Crystal record: LiP2VSe6 (C2)

LiP2VSe6 was built from AgP2VSe6 (C2) by replacing Ag by Li.

How was it computed?
rev-vdW-DF2: plane-wave DFT (VASP), gave the structure
rSCAN: meta-GGA DFT (VASP), at the rev-vdW-DF2 geometry

Computing times, on virtual CPUs of a shared Intel Xeon server
Method | k-points | One run
rev-vdW-DF2 (VASP) | 6×6×5 | 2.3 min on 8 CPUs
rSCAN (VASP) | 6×6×5 | 11 min on 8 CPUs
HSEsol (VASP) | 4×4×3 | 12 min on 16 CPUs
One run is the wall time to compute the 10-atom cell from scratch, at fixed geometry with those k-points, plus any analysis of its bands, orbitals and charges, which differs between methods.

The formation energy's elemental references include orthorhombic P. The density of states is a broadened average over interpolated bands, and can be 20% or more from the value at the Fermi level itself. The spins were started parallel, and another order may lie lower. A review of the runs doubts the density of states, as the average over energy may be far from the value at the Fermi level itself, and can even change the other way.

Where are the atoms?
The crystal is monoclinic (C2). Its primitive cell in POSCAR format:
LiP2VSe6
1.0
3.1424 -5.4582 -0.0055
3.1424 5.4582 -0.0055
-2.0116 0 6.6002
P V Se Li
2 1 6 1
Direct
0.0509 0.0567 0.1673
0.9433 0.9491 0.8327
0.3279 0.6721 0
0.9395 0.5909 0.7447
0.4091 0.0605 0.2553
0.1015 0.4393 0.2515
0.5607 0.8985 0.7485
0.2473 0.2773 0.7484
0.7227 0.7527 0.2516
0.6637 0.3363 0

What does the calculation predict?
Property | rev-vdW-DF2 | rSCAN
Band gap (eV) | 0.00 | 0.16
Formation energy (eV/atom) | −0.436 | n/a
Spin moment per atom (μB) | 0.20 | 0.20
Volume per atom (Å³) | 22.63 | n/a
Density of states at E_F (states/eV per atom) | 0.53 | n/a

It has no band gap in rev-vdW-DF2, and the states at the Fermi level are mainly V d.